Relaxed structures: RhSbSe

In RhSbSe, every Sb atom was replaced by P, As or Bi. Each began in the structure of RhSbSe, and the atoms and the lattice relaxed within its symmetry.

RhSbSe (P213), relaxed in r2SCAN (our DFT code):
{"group": "P2_13", "cell": {"a": 6.224}, "sites": [["Rh", "4a", 0.2461, 0.7461, 0.7539], ["Sb", "4a", 0.1271, 0.8729, 0.3729], ["Se", "4a", 0.1287, 0.3713, 0.6287]]}

RhSbSe (P213), relaxed in PBEsol (our DFT code):
{"group": "P2_13", "cell": {"a": 6.166}, "sites": [["Rh", "4a", 0.2435, 0.7435, 0.7565], ["Sb", "4a", 0.1253, 0.8747, 0.3747], ["Se", "4a", 0.1277, 0.3723, 0.6277]]}

RhSbSe (P213), relaxed in GAM (VASP):
{"group": "P2_13", "cell": {"a": 6.347}, "sites": [["Rh", "4a", 0.2493, 0.7493, 0.7507], ["Sb", "4a", 0.1301, 0.8699, 0.3699], ["Se", "4a", 0.1296, 0.3704, 0.6296]]}

RhSbSe (P213), relaxed in r2SCAN+rVV10 (our DFT code):
{"group": "P2_13", "cell": {"a": 6.2}, "sites": [["Rh", "4a", 0.2457, 0.7457, 0.7543], ["Sb", "4a", 0.1268, 0.8732, 0.3732], ["Se", "4a", 0.1285, 0.3715, 0.6285]]}

RhSbSe (P213), relaxed in HISS (our DFT code):
{"group": "P2_13", "cell": {"a": 6.169}, "sites": [["Rh", "4a", 0.2453, 0.7453, 0.7547], ["Sb", "4a", 0.1281, 0.8719, 0.3719], ["Se", "4a", 0.1297, 0.3703, 0.6297]]}

RhPSe (P213), relaxed in r2SCAN (our DFT code):
{"group": "P2_13", "cell": {"a": 5.826}, "sites": [["P", "4a", 0.1364, 0.8636, 0.3636], ["Rh", "4a", 0.2362, 0.2362, 0.2362], ["Se", "4a", 0.1348, 0.3652, 0.6348]]}

RhPSe (P213), relaxed in PBEsol (our DFT code):
{"group": "P2_13", "cell": {"a": 5.778}, "sites": [["P", "4a", 0.1349, 0.8651, 0.3651], ["Rh", "4a", 0.237, 0.237, 0.237], ["Se", "4a", 0.1334, 0.3666, 0.6334]]}

RhPSe (P213), relaxed in GAM (VASP):
{"group": "P2_13", "cell": {"a": 5.887}, "sites": [["P", "4a", 0.1404, 0.8596, 0.3596], ["Rh", "4a", 0.2317, 0.2317, 0.2317], ["Se", "4a", 0.1372, 0.3628, 0.6372]]}

RhPSe (P213), relaxed in r2SCAN+rVV10 (our DFT code):
{"group": "P2_13", "cell": {"a": 5.809}, "sites": [["P", "4a", 0.1362, 0.8638, 0.3638], ["Rh", "4a", 0.2364, 0.2364, 0.2364], ["Se", "4a", 0.1345, 0.3655, 0.6345]]}

RhPSe (P213), relaxed in HISS (our DFT code):
{"group": "P2_13", "cell": {"a": 5.778}, "sites": [["P", "4a", 0.1371, 0.8629, 0.3629], ["Rh", "4a", 0.238, 0.238, 0.238], ["Se", "4a", 0.1359, 0.3641, 0.6359]]}

RhAsSe (P213), relaxed in r2SCAN (our DFT code):
{"group": "P2_13", "cell": {"a": 5.969}, "sites": [["As", "4a", 0.1318, 0.8682, 0.3682], ["Rh", "4a", 0.245, 0.245, 0.245], ["Se", "4a", 0.1328, 0.3672, 0.6328]]}

RhAsSe (P213), relaxed in GAM (VASP):
{"group": "P2_13", "cell": {"a": 6.082}, "sites": [["As", "4a", 0.1349, 0.8651, 0.3651], ["Rh", "4a", 0.2427, 0.2427, 0.2427], ["Se", "4a", 0.1343, 0.3657, 0.6343]]}

RhAsSe (P213), relaxed in r2SCAN+rVV10 (our DFT code):
{"group": "P2_13", "cell": {"a": 5.949}, "sites": [["As", "4a", 0.1316, 0.8684, 0.3684], ["Rh", "4a", 0.2452, 0.2452, 0.2452], ["Se", "4a", 0.1326, 0.3674, 0.6326]]}

RhAsSe (P213), relaxed in HISS (our DFT code):
{"group": "P2_13", "cell": {"a": 5.92}, "sites": [["As", "4a", 0.1327, 0.8673, 0.3673], ["Rh", "4a", 0.246, 0.246, 0.246], ["Se", "4a", 0.134, 0.366, 0.634]]}

RhBiSe (P213), relaxed in r2SCAN (our DFT code):
{"group": "P2_13", "cell": {"a": 6.34}, "sites": [["Bi", "4a", 0.1208, 0.8792, 0.3792], ["Rh", "4a", 0.2373, 0.7373, 0.7627], ["Se", "4a", 0.1282, 0.3718, 0.6282]]}

RhBiSe (P213), relaxed in GAM (VASP):
{"group": "P2_13", "cell": {"a": 6.511}, "sites": [["Bi", "4a", 0.1221, 0.8779, 0.3779], ["Rh", "4a", 0.2369, 0.7369, 0.7631], ["Se", "4a", 0.1291, 0.3709, 0.6291]]}

RhBiSe (P213), relaxed in r2SCAN+rVV10 (our DFT code):
{"group": "P2_13", "cell": {"a": 6.312}, "sites": [["Bi", "4a", 0.1207, 0.8793, 0.3793], ["Rh", "4a", 0.2369, 0.7369, 0.7631], ["Se", "4a", 0.1279, 0.3721, 0.6279]]}

RhBiSe (P213), relaxed in HISS (our DFT code):
{"group": "P2_13", "cell": {"a": 6.283}, "sites": [["Bi", "4a", 0.1221, 0.8779, 0.3779], ["Rh", "4a", 0.2377, 0.7377, 0.7623], ["Se", "4a", 0.1293, 0.3707, 0.6293]]}

RhBiSe (P213), held on the lattice of RhSbSe, relaxed in r2SCAN (our DFT code):
{"group": "P2_13", "cell": {"a": 6.224}, "sites": [["Bi", "4a", 0.1202, 0.8798, 0.3798], ["Rh", "4a", 0.2359, 0.7359, 0.7641], ["Se", "4a", 0.1277, 0.3723, 0.6277]]}

RhBiSe (P213), held on the lattice of RhSbSe, relaxed in PBEsol (our DFT code):
{"group": "P2_13", "cell": {"a": 6.166}, "sites": [["Bi", "4a", 0.119, 0.881, 0.381], ["Rh", "4a", 0.2334, 0.7334, 0.7666], ["Se", "4a", 0.1268, 0.3732, 0.6268]]}

RhBiSe (P213), held on the lattice of RhSbSe, relaxed in GAM (VASP):
{"group": "P2_13", "cell": {"a": 6.347}, "sites": [["Bi", "4a", 0.1207, 0.8793, 0.3793], ["Rh", "4a", 0.2343, 0.7343, 0.7657], ["Se", "4a", 0.1281, 0.3719, 0.6281]]}

RhBiSe (P213), held on the lattice of RhSbSe, relaxed in r2SCAN+rVV10 (our DFT code):
{"group": "P2_13", "cell": {"a": 6.2}, "sites": [["Bi", "4a", 0.12, 0.88, 0.38], ["Rh", "4a", 0.2356, 0.7356, 0.7644], ["Se", "4a", 0.1275, 0.3725, 0.6275]]}

RhBiSe (P213), held on the lattice of RhSbSe, relaxed in HISS (our DFT code):
{"group": "P2_13", "cell": {"a": 6.169}, "sites": [["Bi", "4a", 0.1213, 0.8787, 0.3787], ["Rh", "4a", 0.2363, 0.7363, 0.7637], ["Se", "4a", 0.1287, 0.3713, 0.6287]]}
